Relaxed structures: Ba4Mg5Y

Films of Ba4Mg5Y with (110) faces were cut to different thicknesses. Each has the bulk's composition, and bare surfaces. Indices refer to the conventional cell of the ordered crystal (P4/mmm). The in-plane lattice was held at the bulk's, and all atoms relaxed.

Ba4Mg5Y (P4/mmm), relaxed in PBEsol:
{"group": "P4/mmm", "cell": {"a": 4.087, "c": 21.59}, "sites": [["Ba", "2g", 0, 0, 0.1825], ["Ba", "2g", 0, 0, 0.3949], ["Mg", "1d", 0.5, 0.5, 0.5], ["Mg", "2h", 0.5, 0.5, 0.0754], ["Mg", "2h", 0.5, 0.5, 0.2891], ["Y", "1a", 0, 0, 0]]}

The (110) surface of Ba4Mg5Y (P4/mmm), 5.8 Å film, relaxed in r2SCAN:
20
Lattice="22.016 0 0 0 5.9034 0 0 0 15.8899" pbc="T T F"
Ba 8.737 2.952 6.133
Ba 13.279 2.952 6.133
Mg 1.67 0 6.388
Mg 20.346 0 6.388
Ba 3.983 2.952 6.361
Ba 18.033 2.952 6.361
Y 0 2.952 6.935
Mg 6.5 0 7.018
Mg 11.008 0 7.022
Mg 15.516 0 7.018
Mg 6.5 2.952 8.872
Mg 11.008 2.952 8.868
Mg 15.516 2.952 8.872
Y 0 0 8.955
Ba 3.983 0 9.529
Ba 18.033 0 9.529
Mg 1.67 2.952 9.502
Mg 20.346 2.952 9.502
Ba 8.737 0 9.757
Ba 13.279 0 9.757

The (110) surface of Ba4Mg5Y (P4/mmm), 5.8 Å film, relaxed in PBEsol:
20
Lattice="21.5898 0 0 0 5.7796 0 0 0 15.8899" pbc="T T F"
Ba 8.57 2.89 6.181
Ba 13.02 2.89 6.181
Mg 1.688 0 6.449
Mg 19.902 0 6.449
Ba 3.927 2.89 6.379
Ba 17.662 2.89 6.379
Y 0 2.89 6.927
Mg 6.361 0 7.012
Mg 10.795 0 7.013
Mg 15.228 0 7.012
Mg 6.361 2.89 8.878
Mg 10.795 2.89 8.877
Mg 15.228 2.89 8.878
Y 0 0 8.963
Mg 1.688 2.89 9.441
Mg 19.902 2.89 9.441
Ba 3.927 0 9.511
Ba 17.662 0 9.511
Ba 8.57 0 9.709
Ba 13.02 0 9.709

The (110) surface of Ba4Mg5Y (P4/mmm), 8.7 Å film, relaxed in r2SCAN:
30
Lattice="22.016 0 0 0 5.9034 0 0 0 18.7797" pbc="T T F"
Ba 4.017 2.952 6.175
Ba 17.999 2.952 6.175
Ba 8.66 2.952 6.295
Ba 13.356 2.952 6.295
Mg 1.609 0 6.569
Mg 6.359 0 6.644
Mg 15.657 0 6.644
Mg 20.407 0 6.569
Mg 11.008 0 6.733
Y 0 2.952 6.901
Y 0 0 9.39
Ba 3.999 0 9.39
Ba 8.63 0 9.39
Ba 13.386 0 9.39
Ba 18.017 0 9.39
Mg 1.943 2.952 9.39
Mg 6.308 2.952 9.39
Mg 11.008 2.952 9.39
Mg 15.708 2.952 9.39
Mg 20.073 2.952 9.39
Y 0 2.952 11.879
Mg 11.008 0 12.047
Mg 6.359 0 12.136
Mg 15.657 0 12.136
Mg 1.609 0 12.21
Mg 20.407 0 12.21
Ba 8.66 2.952 12.484
Ba 13.356 2.952 12.484
Ba 4.017 2.952 12.604
Ba 17.999 2.952 12.604

The (110) surface of Ba4Mg5Y (P4/mmm), 8.7 Å film, relaxed in PBEsol:
30
Lattice="21.5898 0 0 0 5.7796 0 0 0 18.7797" pbc="T T F"
Ba 3.96 2.89 6.243
Ba 17.629 2.89 6.243
Ba 8.509 2.89 6.331
Ba 13.081 2.89 6.331
Mg 1.634 0 6.641
Mg 19.956 0 6.641
Mg 6.254 0 6.692
Mg 15.336 0 6.692
Mg 10.795 0 6.762
Y 0 2.89 6.936
Y 0 0 9.39
Ba 3.966 0 9.39
Ba 8.484 0 9.39
Ba 13.105 0 9.39
Ba 17.624 0 9.39
Mg 1.94 2.89 9.39
Mg 6.202 2.89 9.39
Mg 10.795 2.89 9.39
Mg 15.388 2.89 9.39
Mg 19.649 2.89 9.39
Y 0 2.89 11.843
Mg 10.795 0 12.018
Mg 1.634 0 12.139
Mg 6.254 0 12.088
Mg 15.336 0 12.088
Mg 19.956 0 12.139
Ba 8.509 2.89 12.448
Ba 13.081 2.89 12.448
Ba 3.96 2.89 12.537
Ba 17.629 2.89 12.537

The (110) surface of Ba4Mg5Y (P4/mmm), 11.6 Å film, relaxed in r2SCAN:
40
Lattice="22.016 0 0 0 5.9034 0 0 0 21.6696" pbc="T T F"
Ba 8.696 2.952 5.983
Ba 13.32 2.952 5.983
Ba 3.995 2.952 6.129
Ba 18.021 2.952 6.129
Mg 6.475 0 6.643
Mg 15.541 0 6.643
Mg 1.601 0 6.653
Mg 11.008 0 6.723
Mg 20.415 0 6.653
Y 0 2.952 6.976
Mg 11.008 2.952 8.827
Mg 6.488 2.952 8.864
Mg 15.528 2.952 8.864
Ba 4.206 0 9.352
Ba 17.81 0 9.352
Y 0 0 9.47
Ba 8.724 0 9.484
Ba 13.292 0 9.484
Mg 1.866 2.952 9.472
Mg 20.15 2.952 9.472
Mg 1.866 0 12.198
Mg 20.15 0 12.198
Y 0 2.952 12.199
Ba 8.724 2.952 12.185
Ba 13.292 2.952 12.185
Ba 4.206 2.952 12.317
Ba 17.81 2.952 12.317
Mg 6.488 0 12.806
Mg 11.008 0 12.842
Mg 15.528 0 12.806
Y 0 0 14.694
Mg 11.008 2.952 14.947
Mg 1.601 2.952 15.016
Mg 6.475 2.952 15.027
Mg 15.541 2.952 15.027
Mg 20.415 2.952 15.016
Ba 3.995 0 15.541
Ba 18.021 0 15.541
Ba 8.696 0 15.686
Ba 13.32 0 15.686

The (110) surface of Ba4Mg5Y (P4/mmm), 11.6 Å film, relaxed in PBEsol:
40
Lattice="21.5898 0 0 0 5.7796 0 0 0 21.6696" pbc="T T F"
Ba 8.536 2.89 6.116
Ba 13.053 2.89 6.116
Ba 3.937 2.89 6.247
Ba 17.653 2.89 6.247
Mg 1.624 0 6.749
Mg 6.344 0 6.726
Mg 15.245 0 6.726
Mg 19.966 0 6.749
Mg 10.795 0 6.792
Y 0 2.89 7.025
Mg 6.353 2.89 8.978
Mg 10.795 2.89 8.959
Mg 15.237 2.89 8.978
Ba 4.13 0 9.398
Ba 17.46 0 9.398
Y 0 0 9.497
Ba 8.563 0 9.514
Ba 13.026 0 9.514
Mg 1.862 2.89 9.48
Mg 19.728 2.89 9.48
Mg 1.862 0 12.19
Mg 19.728 0 12.19
Y 0 2.89 12.173
Ba 8.563 2.89 12.156
Ba 13.026 2.89 12.156
Ba 4.13 2.89 12.272
Ba 17.46 2.89 12.272
Mg 6.353 0 12.691
Mg 10.795 0 12.71
Mg 15.237 0 12.691
Y 0 0 14.645
Mg 1.624 2.89 14.921
Mg 6.344 2.89 14.944
Mg 10.795 2.89 14.878
Mg 15.245 2.89 14.944
Mg 19.966 2.89 14.921
Ba 3.937 0 15.423
Ba 17.653 0 15.423
Ba 8.536 0 15.553
Ba 13.053 0 15.553
